Relaxed structures: Si3C

In Si3C, one Si atom in 21 (next to 3 C) was replaced by Mg, Al or As. All runs used one cell of 28 atoms, in which the atoms and the lattice relaxed.

Si3C (R3m), relaxed in PBEsol (VASP):
{"group": "R3m", "cell": {"a": 3.32, "c": 17.93}, "sites": [["C", "3a", 0, 0, 0.7494], ["Si", "3a", 0, 0, 0.1134], ["Si", "3a", 0, 0, 0.2441], ["Si", "3a", 0, 0, 0.6431]]}

Mg substituting for Si (next to 3 C) in Si3C (R3m), 1 in 21, relaxed in r2SCAN (VASP):
{"group": "R3", "cell": {"a": 9.006, "c": 17.772}, "sites": [["C", "3a", 0, 0, 0.2505], ["C", "9b", 0.0548, 0.2718, 0.9202], ["C", "9b", 0.1362, 0.7075, 0.2498], ["Mg", "3a", 0, 0, 0.8954], ["Si", "3a", 0, 0, 0.3583], ["Si", "3a", 0, 0, 0.7519], ["Si", "9b", 0.0395, 0.2362, 0.5546], ["Si", "9b", 0.0516, 0.2493, 0.0239], ["Si", "9b", 0.0547, 0.2402, 0.4221], ["Si", "9b", 0.1427, 0.7106, 0.3563], ["Si", "9b", 0.147, 0.7153, 0.7514], ["Si", "9b", 0.1497, 0.7181, 0.8862]]}

Mg substituting for Si (next to 3 C) in Si3C (R3m), 1 in 21, relaxed in PBEsol (VASP):
{"group": "R3", "cell": {"a": 8.905, "c": 17.918}, "sites": [["C", "3a", 0, 0, 0.7501], ["C", "9b", 0.0402, 0.8031, 0.4175], ["C", "9b", 0.1166, 0.3949, 0.7468], ["Mg", "3a", 0, 0, 0.1032], ["Si", "3a", 0, 0, 0.2463], ["Si", "3a", 0, 0, 0.6433], ["Si", "9b", 0.0426, 0.8088, 0.3117], ["Si", "9b", 0.0489, 0.8153, 0.9141], ["Si", "9b", 0.0497, 0.8148, 0.7803], ["Si", "9b", 0.1343, 0.4147, 0.6437], ["Si", "9b", 0.1373, 0.4312, 0.1116], ["Si", "9b", 0.1498, 0.426, 0.2432]]}

Al substituting for Si (next to 3 C) in Si3C (R3m), 1 in 21, relaxed in r2SCAN (VASP):
{"group": "R3", "cell": {"a": 9.016, "c": 17.648}, "sites": [["Al", "3a", 0, 0, 0.1105], ["C", "3a", 0, 0, 0.749], ["C", "9b", 0.0447, 0.8061, 0.4162], ["C", "9b", 0.1315, 0.414, 0.7479], ["Si", "3a", 0, 0, 0.2483], ["Si", "3a", 0, 0, 0.6404], ["Si", "9b", 0.0461, 0.8093, 0.3083], ["Si", "9b", 0.0482, 0.8115, 0.9146], ["Si", "9b", 0.0503, 0.8133, 0.7805], ["Si", "9b", 0.1394, 0.429, 0.1129], ["Si", "9b", 0.1396, 0.4233, 0.641], ["Si", "9b", 0.145, 0.4277, 0.2458]]}

Al substituting for Si (next to 3 C) in Si3C (R3m), 1 in 21, relaxed in PBEsol (VASP):
{"group": "R3", "cell": {"a": 8.878, "c": 17.859}, "sites": [["Al", "3a", 0, 0, 0.109], ["C", "3a", 0, 0, 0.7497], ["C", "9b", 0.0443, 0.8063, 0.4168], ["C", "9b", 0.1313, 0.4136, 0.7482], ["Si", "3a", 0, 0, 0.246], ["Si", "3a", 0, 0, 0.6426], ["Si", "9b", 0.0455, 0.8093, 0.3102], ["Si", "9b", 0.0485, 0.8122, 0.9128], ["Si", "9b", 0.0492, 0.8123, 0.7802], ["Si", "9b", 0.139, 0.422, 0.6427], ["Si", "9b", 0.1398, 0.4295, 0.1125], ["Si", "9b", 0.1462, 0.4275, 0.2441]]}

As substituting for Si (next to 3 C) in Si3C (R3m), 1 in 21, relaxed in r2SCAN (VASP):
{"group": "R3", "cell": {"a": 9.179, "c": 17.383}, "sites": [["As", "3a", 0, 0, 0.1068], ["C", "3a", 0, 0, 0.7496], ["C", "9b", 0.0388, 0.8056, 0.4145], ["C", "9b", 0.1069, 0.3832, 0.7493], ["Si", "3a", 0, 0, 0.2456], ["Si", "3a", 0, 0, 0.6406], ["Si", "9b", 0.0452, 0.8072, 0.3049], ["Si", "9b", 0.0462, 0.8149, 0.9175], ["Si", "9b", 0.0484, 0.8188, 0.7816], ["Si", "9b", 0.1356, 0.4189, 0.6428], ["Si", "9b", 0.1379, 0.4371, 0.1124], ["Si", "9b", 0.1463, 0.4302, 0.246]]}

As substituting for Si (next to 3 C) in Si3C (R3m), 1 in 21, relaxed in PBEsol (VASP):
{"group": "R3", "cell": {"a": 9.109, "c": 17.459}, "sites": [["As", "3a", 0, 0, 0.8945], ["C", "3a", 0, 0, 0.2497], ["C", "9b", 0.0514, 0.4421, 0.5835], ["C", "9b", 0.1382, 0.7053, 0.2516], ["Si", "3a", 0, 0, 0.3582], ["Si", "3a", 0, 0, 0.7554], ["Si", "9b", 0.0348, 0.2296, 0.5547], ["Si", "9b", 0.0502, 0.2364, 0.4215], ["Si", "9b", 0.0504, 0.2487, 0.0231], ["Si", "9b", 0.1403, 0.7114, 0.3609], ["Si", "9b", 0.1491, 0.7128, 0.75], ["Si", "9b", 0.1496, 0.7128, 0.8854]]}
